Relaxed structures: In2GaSe3

A uniaxial stress strained a sheet of In2GaSe3 along a shortest lattice vector. Positive strain is tensile. The atoms and the rest of the lattice relaxed, so that the only stress is the imposed one.

A sheet of In2GaSe3, relaxed in PBEsol (VASP):
12
Lattice="-1.9544 -10.1789 0 3.9089 0 0 0 0 18.5332" pbc="T T F"
Se 0 -2.276 6.496
Se 0 -8.916 6.679
Se 1.954 -5.816 6.882
In 1.954 -3.37 7.877
In 0 -0.025 7.876
Ga 0 -6.855 8.027
Ga 0 -6.855 10.484
In 1.954 -3.37 10.634
In 0 -0.025 10.635
Se 1.954 -5.816 11.629
Se 0 -8.916 11.832
Se 0 -2.276 12.015

A sheet of In2GaSe3, -1% uniaxial strain along a shortest lattice vector, relaxed in PBEsol (VASP):
12
Lattice="-1.9349 -10.2072 0 3.8698 0 0 0 0 18.5332" pbc="T T F"
Se 0 -2.277 6.488
Se 0 -8.936 6.674
Se 1.935 -5.827 6.875
In 1.935 -3.385 7.878
In 0 -0.031 7.877
Ga 0 -6.878 8.027
Ga 0 -6.878 10.484
In 1.935 -3.385 10.633
In 0 -0.031 10.634
Se 1.935 -5.827 11.636
Se 0 -8.936 11.837
Se 0 -2.277 12.023

A sheet of In2GaSe3, -0.5% uniaxial strain along a shortest lattice vector, relaxed in PBEsol (VASP):
12
Lattice="-1.9447 -10.193 0 3.8894 0 0 0 0 18.5332" pbc="T T F"
Se 0 -2.277 6.492
Se 0 -8.926 6.677
Se 1.945 -5.821 6.878
In 1.945 -3.377 7.878
In 0 -0.028 7.877
Ga 0 -6.867 8.027
Ga 0 -6.867 10.484
In 1.945 -3.377 10.633
In 0 -0.028 10.634
Se 1.945 -5.821 11.633
Se 0 -8.926 11.834
Se 0 -2.277 12.019

A sheet of In2GaSe3, +0.5% uniaxial strain along a shortest lattice vector, relaxed in PBEsol (VASP):
12
Lattice="-1.9642 -10.1644 0 3.9285 0 0 0 0 18.5332" pbc="T T F"
Se 0 -2.275 6.5
Se 0 -8.906 6.682
Se 1.964 -5.81 6.886
In 1.964 -3.362 7.877
In 0 -0.022 7.876
Ga 0 -6.844 8.027
Ga 0 -6.844 10.484
In 1.964 -3.362 10.634
In 0 -0.022 10.635
Se 1.964 -5.81 11.625
Se 0 -8.906 11.829
Se 0 -2.275 12.011

A sheet of In2GaSe3, +1% uniaxial strain along a shortest lattice vector, relaxed in PBEsol (VASP):
12
Lattice="-1.974 -10.1498 0 3.948 0 0 0 0 18.5332" pbc="T T F"
Se 0 -2.275 6.503
Se 0 -8.896 6.685
Se 1.974 -5.804 6.89
In 1.974 -3.355 7.877
In 0 -0.019 7.876
Ga 0 -6.833 8.027
Ga 0 -6.833 10.484
In 1.974 -3.355 10.634
In 0 -0.019 10.635
Se 1.974 -5.804 11.621
Se 0 -8.896 11.826
Se 0 -2.275 12.008

A sheet of In2GaSe3, +1% uniaxial strain along a shortest lattice vector, other dimensions held, relaxed in PBEsol (VASP):
12
Lattice="-1.974 -10.1789 0 3.948 0 0 0 0 18.5332" pbc="T T F"
Se 0 -2.28 6.507
Se 0 -8.92 6.688
Se 1.974 -5.82 6.891
In 1.974 -3.367 7.877
In 0 -0.019 7.876
Ga 0 -6.852 8.027
Ga 0 -6.852 10.484
In 1.974 -3.367 10.634
In 0 -0.019 10.635
Se 1.974 -5.82 11.62
Se 0 -8.92 11.823
Se 0 -2.28 12.004
